Relaxed structures: Ca2NiN2

In Ca2NiN2, one Ni atom in 6 was replaced by Pd or In. All runs used one cell of 30 atoms, in which the atoms and the lattice relaxed.

Ca2NiN2 (I4/mmm), spin-polarized, relaxed in r2SCAN:
{"group": "I4/mmm", "cell": {"a": 3.558, "c": 12.067}, "sites": [["Ca", "4e", 0, 0, 0.3477], ["N", "4e", 0, 0, 0.1445], ["Ni", "2a", 0, 0, 0]]}

Ca2NiN2 (I4/mmm), spin-polarized, relaxed in PBE0:
{"group": "I4/mmm", "cell": {"a": 3.562, "c": 12.165}, "sites": [["Ca", "4e", 0, 0, 0.3452], ["N", "4e", 0, 0, 0.1435], ["Ni", "2a", 0, 0, 0]]}

Pd substituting for Ni in Ca2NiN2 (I4/mmm), 1 in 6, spin-polarized, relaxed in r2SCAN:
{"group": "C2/m", "cell": {"a": 11.256, "b": 12.158, "c": 7.117, "beta": 108.51}, "sites": [["Ca", "4g", 0, 0.3526, 0], ["Ca", "4h", 0, 0.3477, 0.5], ["Ca", "8j", 0.1662, 0.1539, 0.3336], ["Ca", "8j", 0.1671, 0.1538, 0.8326], ["N", "4g", 0, 0.1576, 0], ["N", "4h", 0, 0.1439, 0.5], ["N", "8j", 0.1678, 0.3565, 0.8323], ["N", "8j", 0.1678, 0.3566, 0.3357], ["Ni", "2c", 0, 0, 0.5], ["Ni", "4i", 0.1671, 0.5, 0.3341], ["Ni", "4i", 0.1686, 0.5, 0.8334], ["Pd", "2a", 0, 0, 0]]}

Pd substituting for Ni in Ca2NiN2 (I4/mmm), 1 in 6, spin-polarized, relaxed in PBEsol (doubtful):
{"group": "C2/m", "cell": {"a": 11.151, "b": 12.049, "c": 7.055, "beta": 108.43}, "sites": [["Ca", "4g", 0, 0.3531, 0], ["Ca", "4h", 0, 0.3488, 0.5], ["Ca", "8j", 0.1662, 0.1529, 0.3337], ["Ca", "8j", 0.167, 0.1531, 0.8328], ["N", "4g", 0, 0.1584, 0], ["N", "4h", 0, 0.1447, 0.5], ["N", "8j", 0.1676, 0.3557, 0.3356], ["N", "8j", 0.1678, 0.3557, 0.8322], ["Ni", "2c", 0, 0, 0.5], ["Ni", "4i", 0.1676, 0.5, 0.335], ["Ni", "4i", 0.1691, 0.5, 0.8337], ["Pd", "2a", 0, 0, 0]]}

Pd substituting for Ni in Ca2NiN2 (I4/mmm), 1 in 6, spin-polarized, relaxed in r2SCAN+rVV10 (doubtful):
{"group": "C2/m", "cell": {"a": 11.197, "b": 12.135, "c": 7.087, "beta": 108.44}, "sites": [["Ca", "4g", 0, 0.3527, 0], ["Ca", "4h", 0, 0.348, 0.5], ["Ca", "8j", 0.1664, 0.1537, 0.3341], ["Ca", "8j", 0.1672, 0.1537, 0.8327], ["N", "4g", 0, 0.1575, 0], ["N", "4h", 0, 0.1441, 0.5], ["N", "8j", 0.1674, 0.3564, 0.3351], ["N", "8j", 0.1678, 0.3564, 0.8326], ["Ni", "2c", 0, 0, 0.5], ["Ni", "4i", 0.1676, 0.5, 0.3352], ["Ni", "4i", 0.1687, 0.5, 0.8335], ["Pd", "2a", 0, 0, 0]]}

Pd substituting for Ni in Ca2NiN2 (I4/mmm), 1 in 6, spin-polarized, relaxed in PBE0 (doubtful):
{"group": "C2/m", "cell": {"a": 11.274, "b": 12.246, "c": 7.125, "beta": 108.43}, "sites": [["Ca", "4g", 0, 0.3498, 0], ["Ca", "4h", 0, 0.3452, 0.5], ["Ca", "8j", 0.1668, 0.1556, 0.3348], ["Ca", "8j", 0.1676, 0.1557, 0.8324], ["N", "4g", 0, 0.1548, 0], ["N", "4h", 0, 0.1432, 0.5], ["N", "8j", 0.1674, 0.3573, 0.3349], ["N", "8j", 0.1677, 0.3572, 0.8327], ["Ni", "2c", 0, 0, 0.5], ["Ni", "4i", 0.1676, 0.5, 0.3352], ["Ni", "4i", 0.1686, 0.5, 0.8329], ["Pd", "2a", 0, 0, 0]]}

Pd substituting for Ni in Ca2NiN2 (I4/mmm), 1 in 6, spin-polarized, relaxed in HSE06 (doubtful):
{"group": "C2/m", "cell": {"a": 11.274, "b": 12.247, "c": 7.126, "beta": 108.43}, "sites": [["Ca", "4g", 0, 0.3498, 0], ["Ca", "4h", 0, 0.3452, 0.5], ["Ca", "8j", 0.1668, 0.1556, 0.3347], ["Ca", "8j", 0.1676, 0.1557, 0.8324], ["N", "4g", 0, 0.1548, 0], ["N", "4h", 0, 0.1433, 0.5], ["N", "8j", 0.1674, 0.3573, 0.3349], ["N", "8j", 0.1677, 0.3572, 0.8327], ["Ni", "2c", 0, 0, 0.5], ["Ni", "4i", 0.1675, 0.5, 0.3352], ["Ni", "4i", 0.1686, 0.5, 0.833], ["Pd", "2a", 0, 0, 0]]}

In substituting for Ni in Ca2NiN2 (I4/mmm), 1 in 6, spin-polarized, relaxed in r2SCAN:
{"group": "C2/m", "cell": {"a": 11.215, "b": 12.335, "c": 7.113, "beta": 108.51}, "sites": [["Ca", "4g", 0, 0.3517, 0], ["Ca", "4h", 0, 0.3499, 0.5], ["Ca", "8j", 0.1664, 0.1587, 0.3382], ["Ca", "8j", 0.1683, 0.1598, 0.8299], ["In", "2a", 0, 0, 0], ["N", "4g", 0, 0.1614, 0], ["N", "4h", 0, 0.1436, 0.5], ["N", "8j", 0.1667, 0.358, 0.3355], ["N", "8j", 0.1705, 0.3581, 0.8334], ["Ni", "2c", 0, 0, 0.5], ["Ni", "4i", 0.1674, 0.5, 0.3346], ["Ni", "4i", 0.1792, 0.5, 0.8379]]}

In substituting for Ni in Ca2NiN2 (I4/mmm), 1 in 6, spin-polarized, relaxed in PBEsol (doubtful: it relaxed to a cell whose proportions differ from the given one's by over 8%):
{"group": "C2/m", "cell": {"a": 11.115, "b": 12.242, "c": 7.046, "beta": 108.45}, "sites": [["Ca", "4g", 0, 0.3528, 0], ["Ca", "4h", 0, 0.351, 0.5], ["Ca", "8j", 0.167, 0.1585, 0.3384], ["Ca", "8j", 0.1687, 0.1596, 0.8302], ["In", "2a", 0, 0, 0], ["N", "4g", 0, 0.1617, 0], ["N", "4h", 0, 0.144, 0.5], ["N", "8j", 0.1666, 0.3571, 0.3351], ["N", "8j", 0.1702, 0.3571, 0.833], ["Ni", "2c", 0, 0, 0.5], ["Ni", "4i", 0.1679, 0.5, 0.3346], ["Ni", "4i", 0.1797, 0.5, 0.8383]]}

In substituting for Ni in Ca2NiN2 (I4/mmm), 1 in 6, spin-polarized, relaxed in r2SCAN+rVV10:
{"group": "C2/m", "cell": {"a": 11.167, "b": 12.301, "c": 7.085, "beta": 108.5}, "sites": [["Ca", "4g", 0, 0.3521, 0], ["Ca", "4h", 0, 0.35, 0.5], ["Ca", "8j", 0.1662, 0.1586, 0.3382], ["Ca", "8j", 0.1681, 0.1596, 0.8297], ["In", "2a", 0, 0, 0], ["N", "4g", 0, 0.1617, 0], ["N", "4h", 0, 0.1441, 0.5], ["N", "8j", 0.1667, 0.3578, 0.3354], ["N", "8j", 0.1705, 0.358, 0.8335], ["Ni", "2c", 0, 0, 0.5], ["Ni", "4i", 0.1674, 0.5, 0.3347], ["Ni", "4i", 0.1791, 0.5, 0.8377]]}
